Crystal record: Fe2Co2Ge (R-3m)

The starting structure is a calculated one from the Alexandria database (agm005923040).

Method
The geometry is from r2SCAN (our DFT code, 500 eV cutoff) under symmetry constraints. Single-point runs followed with the hybrid HSE06 (our DFT code). Values from PBEsol (our DFT code) and the machine-learned potential MACE-MPA-0 follow a separate relaxation.

Computing times, on virtual CPUs of a shared AMD EPYC server
Method | k-points | One run
r2SCAN (our DFT code) | 11×11×11 | 2 min on 1 CPU
r2SCAN (VASP) | 11×11×11 | not given
PBEsol (our DFT code) | 11×11×11 | 50 s on 1 CPU
v2-sregTM (VASP) | 11×11×11 | not given
r2SCAN+rVV10 (our DFT code) | 11×11×11 | 2.6 min on 2 CPUs
HSE06 (our DFT code) | 10×10×10 | 47 s on 12 CPUs
MACE-MPA-0 | n/a | under 1 s on 1 CPU
PBEsol+DMFT (w2dynamics) | 10×10×10 | not given
One run is the wall time to compute the 5-atom cell from scratch, at fixed geometry with those k-points, plus any analysis of its bands, orbitals and charges, which differs between methods. DMFT's k-points and times are for primitive cells, which can have fewer atoms, and one run covers its bands and all the iterations of its loop.

r2SCAN tends to overstate a metal's moments. HSE06 tends to make a metal's bands too wide and its moments too large, so a GGA is often nearer to measurement. The density of states is a broadened average over interpolated bands, and can be 20% or more from the value at the Fermi level itself. Bulk Fe2Co2Ge was computed with parallel spins. At its relaxed geometry under PBEsol, the lower of two antiparallel starts ends about 105 meV per magnetic atom higher, and no other order was tried.

Structure
The crystal is trigonal (R-3m). Its primitive cell in fractional coordinates:
a, b, c = 4.784, 4.784, 4.784 Å; α, β, γ = 49.51°, 49.51°, 49.51°
Fe 0.204 0.204 0.204
Fe 0.796 0.796 0.796
Co 0.401 0.401 0.401
Co 0.599 0.599 0.599
Ge 0 0 0

Properties
Property | Method and value
Formation energy (eV/atom) | r2SCAN gives −0.140, PBEsol gives −0.142, MACE-MPA-0 gives −0.111
Spin moment per atom (μB) | r2SCAN gives 1.73, HSE06 gives 1.88, PBEsol gives 1.47
Volume per atom (Å³) | r2SCAN gives 11.64, PBEsol gives 11.17, MACE-MPA-0 gives 11.76
Bulk modulus (GPa) | PBEsol gives 208, MACE-MPA-0 gives 207
Density of states at E_F (states/eV per atom) | r2SCAN gives 0.47, HSE06 gives 0.31, PBEsol gives 0.70
Shear modulus (GPa) | PBEsol gives 91, MACE-MPA-0 gives 78

It has no band gap in r2SCAN, and the states at the Fermi level are mainly Co d and Fe d. It has none in HSE06 either. Dynamical mean-field theory (PBEsol+DMFT in w2dynamics; U = 7.3 eV and J = 0.88 eV on Co d; U = 6.6 eV and J = 0.82 eV on Fe d) describes the paramagnet at 600 K. Such results depend on U and J. The paramagnet is a bad metal, in which d electrons of Fe scatter too strongly to form quasiparticles, so it has no mass enhancement. It has unscreened d moments of up to 2.3 μB.

Stability
At 0 K, PBEsol finds no imaginary vibration at the zone centre.